Relaxed structures: AgBiO2

The crystal structure of AgBiO2 was changed from P4mm to R-3m, P21/m or C2/m. The composition was held, and the atoms and the lattice relaxed within each structure's symmetry.

AgBiO2 (P4mm), unstable to distortion according to a learned potential, relaxed in LDA (VASP):
{"group": "P4mm", "cell": {"a": 3.995, "c": 3.603}, "sites": [["Ag", "1b", 0.5, 0.5, 0.7003], ["Bi", "1a", 0, 0, 0.2913], ["O", "2c", 0, 0.5, 0.0042]]}

AgBiO2 (R-3m), unstable to distortion according to a learned potential, relaxed in LDA (VASP):
{"group": "R-3m", "cell": {"a": 3.616, "c": 18.709}, "sites": [["Ag", "3b", 0, 0, 0.5], ["Bi", "3a", 0, 0, 0], ["O", "6c", 0, 0, 0.3928]]}

AgBiO2 (P21/m), relaxed in LDA (VASP):
{"group": "P2_1/m", "cell": {"a": 6.438, "b": 3.523, "c": 6.563, "beta": 115.97}, "sites": [["Ag", "2e", 0.0288, 0.75, 0.6775], ["Bi", "2e", 0.4272, 0.75, 0.2311], ["O", "2e", 0.3146, 0.25, 0.4183], ["O", "2e", 0.3774, 0.75, 0.8094]]}

AgBiO2 (C2/m), relaxed in LDA (VASP):
{"group": "C2/m", "cell": {"a": 12.209, "b": 3.5, "c": 6.548, "beta": 98.27}, "sites": [["Ag", "2a", 0, 0, 0], ["Ag", "2d", 0, 0.5, 0.5], ["Bi", "4i", 0.2375, 0, 0.7405], ["O", "4i", 0.162, 0, 0.1183], ["O", "4i", 0.1637, 0.5, 0.5087]]}
